Relaxed structures: Cs2SrV4O12

One point defect at a time was put into Cs2SrV4O12: V vacancy; Cs vacancy. The perfect cell has 38 atoms. Its lattice was held, and the atoms relaxed.

Cs2SrV4O12 (P4/mmm), relaxed in PBE (Quantum ESPRESSO):
{"group": "P4/mmm", "cell": {"a": 8.019, "c": 5.672}, "sites": [["Cs", "2e", 0, 0.5, 0.5], ["O", "4l", 0, 0.2612, 0], ["O", "8r", 0.3054, 0.3054, 0.2395], ["Sr", "1d", 0.5, 0.5, 0.5], ["V", "4j", 0.2218, 0.2218, 0]]}

A neutral V vacancy in Cs2SrV4O12 (P4/mmm), 38-atom cell, spin-polarized, relaxed in PBE (Quantum ESPRESSO):
{"group": "Imm2", "cell": {"a": 11.34, "b": 11.344, "c": 11.34}, "sites": [["Cs", "8e", 0.2493, 0.2462, 0.7517], ["O", "4c", 0.1297, 0, 0.1293], ["O", "4c", 0.1309, 0.5, 0.1273], ["O", "4c", 0.1323, 0.5, 0.8709], ["O", "4c", 0.1629, 0, 0.8727], ["O", "4d", 0, 0.0537, 0.68], ["O", "4d", 0, 0.1211, 0.3026], ["O", "4d", 0, 0.3782, 0.7], ["O", "4d", 0, 0.3801, 0.2995], ["O", "8e", 0.1843, 0.3763, 0.5091], ["O", "8e", 0.1895, 0.119, 0.505], ["Sr", "4d", 0, 0.259, 0.4852], ["V", "2a", 0, 0, 0.2186], ["V", "2b", 0, 0.5, 0.2164], ["V", "2b", 0, 0.5, 0.7818], ["V", "4c", 0.2258, 0.5, 0.0003], ["V", "4c", 0.231, 0, 0.0031]]}

A neutral Cs vacancy in Cs2SrV4O12 (P4/mmm), 38-atom cell, relaxed in PBE (Quantum ESPRESSO):
{"group": "Fmmm", "cell": {"a": 11.344, "b": 16.037, "c": 16.037}, "sites": [["Cs", "4b", 0, 0, 0.5], ["Cs", "8c", 0, 0.25, 0.25], ["O", "16j", 0.25, 0.25, 0.1291], ["O", "16o", 0.246, 0.1192, 0.5], ["O", "32p", 0.1303, 0.0973, 0.3463], ["O", "32p", 0.1318, 0.0987, 0.1552], ["Sr", "8i", 0, 0, 0.2428], ["V", "32p", 0.2498, 0.139, 0.3895]]}
